Relaxed structures: MgSn5Te6

In MgSn5Te6, one Sn atom in 15 (site 2 of 3) was replaced by Ga, Au or Bi. All runs used one cell of 36 atoms, in which the atoms and the lattice relaxed.

MgSn5Te6 (C2/m), relaxed in r2SCAN:
{"group": "C2/m", "cell": {"a": 7.746, "b": 13.366, "c": 7.745, "beta": 109.66}, "sites": [["Mg", "2a", 0, 0, 0], ["Sn", "2d", 0, 0.5, 0.5], ["Sn", "4g", 0, 0.3306, 0], ["Sn", "4h", 0, 0.1648, 0.5], ["Te", "4i", 0.2404, 0, 0.7554], ["Te", "8j", 0.2402, 0.1604, 0.2408]]}

Ga substituting for Sn (site 2 of 3) in MgSn5Te6 (C2/m), 1 in 15, relaxed in r2SCAN:
36
Lattice="-1.2608 -6.658 -7.258 -1.2608 6.658 -7.258 10.3062 0 -7.2878" pbc="T T T"
Te 5.292 -0.006 -20.03
Sn 6.487 -2.177 -18.17
Sn 6.487 2.192 -18.17
Te 7.831 -4.541 -16.276
Te 3.926 -2.138 -16.275
Te 7.682 -0.006 -16.31
Te 3.954 2.137 -16.29
Sn 5.139 -4.383 -14.562
Mg 5.18 -0.02 -14.556
Sn 9.036 -2.255 -14.545
Ga 1.334 -2.218 -14.526
Mg -2.512 -0.02 -14.496
Sn 5.199 4.403 -14.537
Te -1.258 -2.138 -12.777
Te 6.425 -2.14 -12.789
Te 2.671 -0.025 -12.78
Te -1.286 2.137 -12.762
Te 6.404 2.117 -12.806
Sn 3.868 -2.22 -10.928
Sn 0.078 0.035 -10.858
Sn 7.748 0.004 -10.912
Sn 3.891 2.178 -10.935
Sn 0.061 4.438 -10.866
Te 1.369 -2.133 -9.016
Te 9.07 -2.14 -9.035
Te 5.081 0.002 -9.05
Te 1.378 2.175 -8.994
Te 1.258 6.633 -9.014
Sn 2.595 -4.439 -7.268
Mg 2.595 0.016 -7.268
Sn -1.21 2.275 -7.232
Te 3.821 -2.133 -5.52
Te 0.109 0.002 -5.486
Te 3.812 2.175 -5.542
Sn 5.111 0.035 -3.678
Sn 1.299 2.178 -3.601

Ga substituting for Sn (site 2 of 3) in MgSn5Te6 (C2/m), 1 in 15, relaxed in PBEsol:
36
Lattice="-1.2439 -6.5791 -7.1693 -1.2439 6.5791 -7.1693 10.1721 0 -7.1994" pbc="T T T"
Sn 6.404 -2.188 -17.948
Te 7.718 -4.473 -16.084
Te 3.851 -2.123 -16.091
Te 7.586 0 -16.103
Te 3.9 2.121 -16.097
Te 7.706 4.454 -16.101
Mg 5.104 -0.022 -14.379
Sn 5.123 4.374 -14.356
Ga 1.318 -2.181 -14.349
Mg -2.469 -0.022 -14.318
Sn 1.318 2.179 -14.349
Te 6.465 -6.579 -12.624
Te -1.216 -2.123 -12.606
Te 6.345 -2.125 -12.627
Te 2.629 -0.04 -12.635
Te -1.265 2.121 -12.6
Te 6.333 2.106 -12.643
Sn 7.647 -4.382 -10.779
Sn 3.827 -2.215 -10.796
Sn 7.647 0.008 -10.779
Sn 3.823 2.173 -10.799
Sn 0.056 -4.406 -10.728
Sn 0.072 0.035 -10.726
Sn 0.052 4.364 -10.732
Te 1.348 -2.119 -8.91
Te 5.018 -0.001 -8.94
Te 1.37 2.173 -8.877
Te 1.25 6.54 -8.892
Sn -1.244 -2.205 -7.172
Mg 2.561 0.016 -7.179
Sn 6.333 2.226 -7.215
Sn -1.21 2.226 -7.144
Te 3.752 2.173 -5.481
Te 3.775 -2.119 -5.449
Te 0.105 -0.001 -5.419
Sn 5.051 0.035 -3.633

Au substituting for Sn (site 2 of 3) in MgSn5Te6 (C2/m), 1 in 15, relaxed in r2SCAN:
36
Lattice="-1.268 -6.6517 -7.2387 -1.268 6.6517 -7.2387 10.2563 0 -7.2495" pbc="T T T"
Sn 6.434 -2.149 -18.106
Sn 6.434 2.205 -18.106
Te 7.637 -0.015 -16.256
Te 3.903 2.128 -16.251
Te 3.793 -2.125 -16.161
Te -0.01 -0.044 -16.206
Te 7.766 4.497 -16.231
Sn 5.101 -4.373 -14.518
Au 1.305 -2.195 -14.481
Mg -2.514 -0.019 -14.454
Mg 5.125 -0.019 -14.508
Sn 5.146 4.396 -14.488
Te -1.182 -2.125 -12.801
Te 2.621 -0.044 -12.756
Te 6.369 2.107 -12.766
Te 6.369 -2.154 -12.742
Te -1.292 2.128 -12.711
Te 6.498 6.637 -12.717
Sn 3.837 -2.219 -10.901
Sn 7.702 0.01 -10.867
Sn 3.831 2.158 -10.917
Sn 0.078 0.061 -10.802
Sn 0.042 4.432 -10.822
Te 1.346 -2.142 -8.98
Te 5.041 -0.008 -9.034
Te 9.034 2.107 -8.968
Te 1.385 2.195 -8.94
Sn 2.573 -4.429 -7.242
Sn -1.267 -2.256 -7.235
Mg 2.573 0.017 -7.242
Sn -1.222 2.278 -7.205
Te 3.801 -2.142 -5.504
Te 0.105 -0.008 -5.451
Te 3.762 2.195 -5.545
Sn 5.069 0.061 -3.683
Sn 1.316 2.158 -3.568

Au substituting for Sn (site 2 of 3) in MgSn5Te6 (C2/m), 1 in 15, relaxed in PBEsol:
36
Lattice="-1.2479 -6.5703 -7.1476 -1.2479 6.5703 -7.1476 10.1394 0 -7.1663" pbc="T T T"
Sn 6.37 -2.171 -17.885
Te 3.867 2.114 -16.053
Te 3.746 -2.105 -16.015
Te 0.026 -0.088 -15.967
Te 7.563 0.004 -16.047
Te 7.687 4.44 -16.029
Au 1.3 -2.168 -14.301
Mg -2.471 -0.025 -14.267
Mg 5.071 -0.025 -14.336
Sn 1.3 2.182 -14.301
Sn 5.094 4.361 -14.313
Te -1.146 -2.105 -12.588
Te 6.3 -2.13 -12.592
Te 2.574 -0.088 -12.635
Te 6.31 2.102 -12.599
Te -1.267 2.114 -12.55
Sn 3.801 -2.217 -10.764
Sn 3.779 2.144 -10.79
Sn 0.068 -4.426 -10.666
Sn 7.618 -4.375 -10.737
Sn 7.618 0.001 -10.737
Sn 0.079 0.063 -10.663
Sn 0.047 4.353 -10.691
Te 1.336 -2.12 -8.873
Te 4.99 -0.006 -8.933
Te 8.925 2.102 -8.875
Te 1.401 2.226 -8.792
Mg 2.548 0.015 -7.154
Sn 6.308 2.222 -7.198
Sn -1.247 -2.209 -7.142
Sn -1.212 2.222 -7.11
Te 3.694 2.226 -5.516
Te 3.76 -2.12 -5.435
Te 0.106 -0.006 -5.375
Te 7.672 0.004 -5.427
Sn 5.017 0.063 -3.645

Bi substituting for Sn (site 2 of 3) in MgSn5Te6 (C2/m), 1 in 15, relaxed in r2SCAN:
36
Lattice="-1.2536 -6.6737 -7.3076 -1.2536 6.6737 -7.3076 10.3905 0 -7.3627" pbc="T T T"
Te 5.357 -0.002 -20.174
Sn 6.569 -2.194 -18.315
Sn 2.741 -0.01 -18.317
Sn 6.569 2.215 -18.315
Te 4.058 -2.156 -16.475
Te 7.782 -0.002 -16.456
Te 7.878 -4.542 -16.394
Te 4.027 2.127 -16.416
Te 7.913 4.527 -16.426
Sn 5.321 -4.429 -14.682
Bi 1.374 -2.188 -14.634
Mg 5.241 0.007 -14.631
Sn 9.071 2.245 -14.64
Sn 5.235 4.404 -14.638
Te 6.48 -2.146 -12.896
Te 2.77 -0.008 -12.868
Te -1.278 2.127 -12.851
Te 6.514 2.132 -12.929
Te -1.309 -2.156 -12.792
Sn 3.966 -2.205 -11.001
Sn 0.007 -0.01 -10.95
Sn 7.823 -0.004 -11.007
Sn 3.929 2.239 -10.917
Te 1.39 -2.143 -9.07
Te 5.142 -0.002 -9.139
Te 1.439 2.142 -9.097
Sn 2.628 -4.402 -7.326
Sn -1.233 -2.27 -7.321
Mg 2.628 -0.003 -7.326
Te 3.865 -2.143 -5.582
Te 3.816 2.142 -5.555
Te 0.113 -0.002 -5.513
Sn 1.289 -2.205 -3.651
Sn 1.326 2.239 -3.735
Te 2.485 -0.008 -1.784
Mg 0.015 0.007 -0.021

Bi substituting for Sn (site 2 of 3) in MgSn5Te6 (C2/m), 1 in 15, relaxed in PBEsol:
36
Lattice="-1.2508 -6.6031 -7.1956 -1.2508 6.6031 -7.1956 10.27 0 -7.2331" pbc="T T T"
Te 5.28 -0.003 -19.859
Sn 6.474 -2.198 -18.02
Te 3.985 -2.134 -16.202
Te 7.667 -0.003 -16.181
Te 3.953 2.122 -16.162
Te 7.794 4.468 -16.166
Sn 5.199 -4.401 -14.415
Bi 1.339 -2.172 -14.404
Mg 5.186 0.006 -14.404
Sn 8.999 2.202 -14.43
Sn 5.178 4.382 -14.415
Te 6.404 -2.135 -12.679
Te 6.403 2.122 -12.684
Te -1.307 -2.134 -12.606
Te 2.711 0.003 -12.648
Te -1.275 2.122 -12.646
Sn 0.022 -4.366 -10.824
Sn 7.724 -4.392 -10.825
Sn 3.897 -2.216 -10.802
Sn 0.019 -0.011 -10.797
Sn 7.724 0 -10.825
Sn 3.906 2.237 -10.788
Sn 3.909 6.593 -10.815
Te 5.074 0.001 -8.981
Te 9.046 2.122 -8.965
Te 1.364 -2.133 -8.944
Te 1.37 2.128 -8.95
Sn 2.589 -4.378 -7.208
Sn -1.25 -2.221 -7.197
Mg 2.589 -0.004 -7.208
Mg 10.263 0.006 -7.245
Te 3.815 -2.133 -5.472
Te 3.809 2.128 -5.467
Te 0.105 0.001 -5.435
Sn 1.282 -2.216 -3.615
Te 2.468 0.003 -1.768
